Relaxed structures: Ga7P2As5

One point defect at a time was put into Ga7P2As5: As-on-P antisite (site 2 of 2); Ga vacancy (site 5 of 7); As vacancy (site 5 of 5). The perfect cell has 28 atoms. Its lattice was held, and the atoms relaxed.

Ga7P2As5 (Cm), relaxed in r2SCAN+rVV10:
{"group": "Cm", "cell": {"a": 17.208, "b": 3.951, "c": 9.669, "beta": 111.97}, "sites": [["As", "2a", 0.1419, 0, 0.6811], ["As", "2a", 0.2113, 0.5, 0.3915], ["As", "2a", 0.2859, 0, 0.107], ["As", "2a", 0.3601, 0.5, 0.8221], ["As", "2a", 0.4295, 0, 0.5333], ["Ga", "2a", 0.0042, 0, 0.005], ["Ga", "2a", 0.0711, 0.5, 0.7233], ["Ga", "2a", 0.1378, 0, 0.4257], ["Ga", "2a", 0.2118, 0.5, 0.1397], ["Ga", "2a", 0.2868, 0, 0.8562], ["Ga", "2a", 0.3563, 0.5, 0.5678], ["Ga", "2a", 0.4317, 0, 0.282], ["P", "2a", 0.0716, 0.5, 0.9682], ["P", "2a", 0.4996, 0.5, 0.247]]}

A neutral As-on-P antisite (site 2 of 2) in Ga7P2As5 (Cm), 28-atom cell, relaxed in r2SCAN:
28
Lattice="0 -7.9255 0 8.6386 -1.9814 0.0008 -3.6365 -3.9628 8.9963" pbc="T T T"
Ga 8.562 -5.942 0.014
P 7.287 -7.934 0.307
P 7.275 -3.954 0.301
Ga 3.161 -5.947 1.289
Ga 3.16 -1.979 1.278
As 1.773 -7.927 1.602
As 1.783 -3.962 1.604
Ga 6.389 -7.93 2.496
Ga 6.395 -3.959 2.498
As 5.013 -9.908 2.86
As 5.023 -5.943 2.869
Ga 0.901 -7.92 3.886
Ga 0.918 -3.968 3.878
As -0.47 -9.915 4.186
As -0.481 -5.936 4.182
Ga 4.116 -9.907 5.129
Ga 4.169 -5.944 5.165
As 2.759 -7.915 5.471
As 2.763 -3.973 5.477
Ga -1.398 -5.899 6.447
Ga -1.396 -9.952 6.45
As -2.732 -7.925 6.775
P -2.733 -3.963 6.775
Ga 1.852 -7.926 7.741
Ga 1.871 -11.888 7.752
As 0.467 -9.916 8.039
As 0.466 -5.935 8.031
Ga 4.954 -5.946 8.959

A neutral As-on-P antisite (site 2 of 2) in Ga7P2As5 (Cm), 28-atom cell, relaxed in PBEsol:
28
Lattice="0 -7.9154 0 8.6183 -1.9789 0.0015 -3.6272 -3.9577 8.9802" pbc="T T T"
Ga 8.538 -5.934 0.015
P 7.273 -7.925 0.306
P 7.259 -3.949 0.299
Ga 3.151 -5.94 1.288
Ga 3.151 -1.976 1.275
As 1.766 -7.917 1.601
As 1.777 -3.957 1.601
Ga 6.375 -7.92 2.488
Ga 6.382 -3.953 2.491
As 5.002 -9.896 2.853
As 5.013 -5.935 2.862
Ga 0.897 -7.909 3.882
Ga 0.917 -3.964 3.873
As -0.469 -9.904 4.18
As -0.482 -5.927 4.175
Ga 4.109 -9.894 5.12
Ga 4.165 -5.936 5.156
As 2.755 -7.904 5.462
As 2.76 -3.969 5.468
Ga -1.394 -9.941 6.44
Ga -1.395 -5.89 6.437
As -2.724 -7.915 6.765
P -2.726 -3.958 6.766
Ga 1.87 -11.872 7.74
Ga 1.848 -7.916 7.728
As 0.468 -9.904 8.025
As 0.467 -5.926 8.016
Ga 4.941 -5.939 8.942

A neutral As-on-P antisite (site 2 of 2) in Ga7P2As5 (Cm), 28-atom cell, relaxed in r2SCAN+rVV10:
28
Lattice="0 -7.9013 0 8.6039 -1.9753 0.0026 -3.62 -3.9506 8.966" pbc="T T T"
Ga 8.527 -5.924 0.016
P 7.259 -7.91 0.307
P 7.246 -3.942 0.301
Ga 3.147 -5.929 1.286
Ga 3.147 -1.973 1.274
As 1.765 -7.902 1.598
As 1.776 -3.95 1.599
Ga 6.364 -7.906 2.489
Ga 6.37 -3.946 2.491
As 4.993 -9.878 2.851
As 5.004 -5.925 2.86
Ga 0.898 -7.895 3.874
Ga 0.916 -3.957 3.866
As -0.467 -9.885 4.173
As -0.479 -5.918 4.169
Ga 4.101 -9.877 5.113
Ga 4.154 -5.926 5.148
As 2.749 -7.891 5.453
As 2.754 -3.961 5.459
Ga -1.389 -9.921 6.429
Ga -1.391 -5.881 6.426
As -2.719 -7.901 6.752
P -2.721 -3.951 6.753
Ga 1.865 -11.851 7.726
Ga 1.845 -7.902 7.716
As 0.467 -9.886 8.012
As 0.466 -5.917 8.004
Ga 4.936 -5.928 8.93

A neutral Ga vacancy (site 5 of 7) in Ga7P2As5 (Cm), 28-atom cell, relaxed in r2SCAN:
27
Lattice="0 -7.9255 0 8.6386 -1.9814 0.0008 -3.6365 -3.9628 8.9963" pbc="T T T"
P 7.291 -7.929 0.286
P 7.291 -3.959 0.274
Ga 3.131 -5.999 1.346
Ga 3.118 -1.93 1.324
As 1.79 -3.966 1.604
As 1.682 -7.931 1.793
Ga 6.467 -7.941 2.523
Ga 6.451 -3.953 2.515
As 5.028 -9.902 2.872
As 5.051 -5.951 2.904
Ga 0.89 -3.964 3.888
As -0.349 -9.778 4.146
As -0.349 -6.062 4.167
Ga 4.117 -9.851 5.166
Ga 4.113 -6.003 5.192
As 2.597 -7.924 5.354
As 2.777 -3.958 5.469
Ga -1.421 -9.893 6.378
Ga -1.405 -5.952 6.398
P 5.899 -9.893 6.755
P -2.719 -3.971 6.756
Ga 1.843 -11.888 7.739
Ga 1.844 -7.928 7.705
As 0.42 -9.915 8.046
As 0.433 -5.939 8.045
Ga 4.958 -9.909 8.947
Ga 4.994 -5.944 8.979

A neutral Ga vacancy (site 5 of 7) in Ga7P2As5 (Cm), 28-atom cell, relaxed in PBEsol:
27
Lattice="0 -7.9154 0 8.6183 -1.9789 0.0015 -3.6272 -3.9577 8.9802" pbc="T T T"
P 7.281 -7.923 0.285
P 7.277 -3.947 0.267
Ga 3.098 -1.906 1.332
Ga 3.128 -6.008 1.358
As 1.784 -3.962 1.612
As 1.636 -7.913 1.882
Ga 6.475 -7.936 2.526
Ga 6.454 -3.942 2.514
As 5.016 -9.887 2.868
As 5.057 -5.946 2.91
Ga 0.851 -3.96 3.892
As -0.298 -9.69 4.126
As -0.292 -6.137 4.146
Ga 4.095 -9.819 5.159
Ga 4.093 -6.017 5.191
As 2.509 -7.916 5.285
As 2.763 -3.955 5.451
Ga -1.418 -9.877 6.343
Ga -1.394 -5.95 6.363
P 5.88 -9.878 6.736
P -2.707 -3.97 6.736
Ga 1.846 -11.873 7.724
Ga 1.851 -7.917 7.676
As 0.406 -9.901 8.034
As 0.421 -5.932 8.036
Ga 4.952 -9.895 8.93
Ga -3.607 -3.957 8.969

A neutral Ga vacancy (site 5 of 7) in Ga7P2As5 (Cm), 28-atom cell, relaxed in r2SCAN+rVV10:
27
Lattice="0 -7.9013 0 8.6039 -1.9753 0.0026 -3.62 -3.9506 8.966" pbc="T T T"
P 7.265 -7.906 0.286
P 7.263 -3.944 0.272
Ga 3.119 -5.986 1.347
Ga 3.1 -1.917 1.326
As 1.783 -3.954 1.603
As 1.66 -7.903 1.818
Ga 6.45 -7.92 2.518
Ga 6.432 -3.937 2.509
As 5.008 -9.871 2.864
As 5.039 -5.933 2.897
Ga 0.875 -3.952 3.88
As -0.328 -9.722 4.129
As -0.325 -6.073 4.148
Ga 4.095 -9.815 5.15
Ga 4.092 -5.991 5.175
As 2.561 -7.901 5.32
As 2.764 -3.947 5.448
Ga -1.414 -9.861 6.348
Ga -1.393 -5.937 6.368
P 5.875 -9.862 6.732
P -2.705 -3.961 6.728
Ga 1.838 -11.852 7.713
Ga 1.838 -7.903 7.677
As 0.414 -9.885 8.021
As 0.428 -5.919 8.022
Ga 4.942 -9.878 8.919
Ga 4.986 -5.925 8.951

A neutral As vacancy (site 5 of 5) in Ga7P2As5 (Cm), 28-atom cell, relaxed in r2SCAN:
27
Lattice="0 -7.9255 0 8.6386 -1.9814 0.0008 -3.6365 -3.9628 8.9963" pbc="T T T"
Ga 8.595 -9.916 0.046
P 7.206 -3.951 0.101
P 7.282 -7.919 0.3
Ga 3.178 -5.947 1.296
Ga 3.13 -1.961 1.284
As 1.763 -3.958 1.586
As 1.781 -7.909 1.796
Ga 6.415 -3.961 2.397
Ga 6.436 -7.909 2.513
As 5.033 -9.895 2.83
As 5.03 -5.941 2.925
Ga 0.873 -3.931 3.869
As -0.458 -9.847 4.173
As -0.435 -5.953 4.231
Ga 1.125 -7.901 4.351
Ga 4.309 -10.132 5.124
Ga 4.05 -6.068 5.219
As 2.725 -3.979 5.483
Ga -1.454 -9.951 6.416
Ga -1.447 -5.877 6.453
P -2.715 -7.909 6.777
P 5.843 -5.941 6.817
Ga 1.813 -7.886 7.298
Ga 1.824 -11.863 7.765
As 0.446 -9.869 7.993
As 0.444 -5.933 8.006
Ga 4.92 -9.885 8.94

A neutral As vacancy (site 5 of 5) in Ga7P2As5 (Cm), 28-atom cell, relaxed in PBEsol:
27
Lattice="0 -7.9154 0 8.6183 -1.9789 0.0015 -3.6272 -3.9577 8.9802" pbc="T T T"
Ga 8.575 -9.905 0.05
P 7.184 -3.947 0.098
P 7.266 -7.911 0.294
Ga 3.178 -5.94 1.292
Ga 3.119 -1.96 1.28
As 1.758 -3.957 1.586
As 1.775 -7.897 1.803
Ga 6.401 -3.952 2.394
Ga 6.428 -7.905 2.503
As 5.017 -9.881 2.827
As 5.025 -5.938 2.93
Ga 0.861 -3.926 3.867
As -0.444 -9.814 4.161
As -0.421 -5.963 4.221
Ga 1.177 -7.889 4.371
Ga 4.27 -10.082 5.121
Ga 4.02 -6.084 5.216
As 2.717 -3.982 5.471
Ga -1.467 -9.934 6.39
Ga -1.445 -5.872 6.436
P -2.714 -7.894 6.766
P 5.822 -5.938 6.804
Ga 1.825 -7.877 7.279
Ga 1.816 -11.847 7.749
As 0.441 -9.85 7.968
As 0.446 -5.931 7.987
Ga 4.908 -9.873 8.927

A neutral As vacancy (site 5 of 5) in Ga7P2As5 (Cm), 28-atom cell, relaxed in r2SCAN+rVV10:
27
Lattice="0 -7.9013 0 8.6039 -1.9753 0.0026 -3.62 -3.9506 8.966" pbc="T T T"
Ga 8.562 -9.886 0.054
P 7.172 -3.939 0.097
P 7.253 -7.895 0.3
Ga 3.172 -5.927 1.291
Ga 3.12 -1.958 1.279
As 1.756 -3.947 1.582
As 1.778 -7.885 1.795
Ga 6.387 -3.95 2.389
Ga 6.413 -7.887 2.506
As 5.012 -9.864 2.824
As 5.01 -5.927 2.927
Ga 0.869 -3.921 3.859
As -0.455 -9.815 4.155
As -0.428 -5.941 4.218
Ga 1.133 -7.882 4.34
Ga 4.28 -10.085 5.109
Ga 4.022 -6.065 5.215
As 2.715 -3.969 5.465
Ga -1.452 -9.918 6.391
Ga -1.44 -5.858 6.432
P -2.705 -7.881 6.754
P 5.819 -5.922 6.799
Ga 1.817 -7.858 7.252
Ga 1.816 -11.824 7.739
As 0.447 -9.831 7.961
As 0.447 -5.917 7.976
Ga 4.901 -9.854 8.914
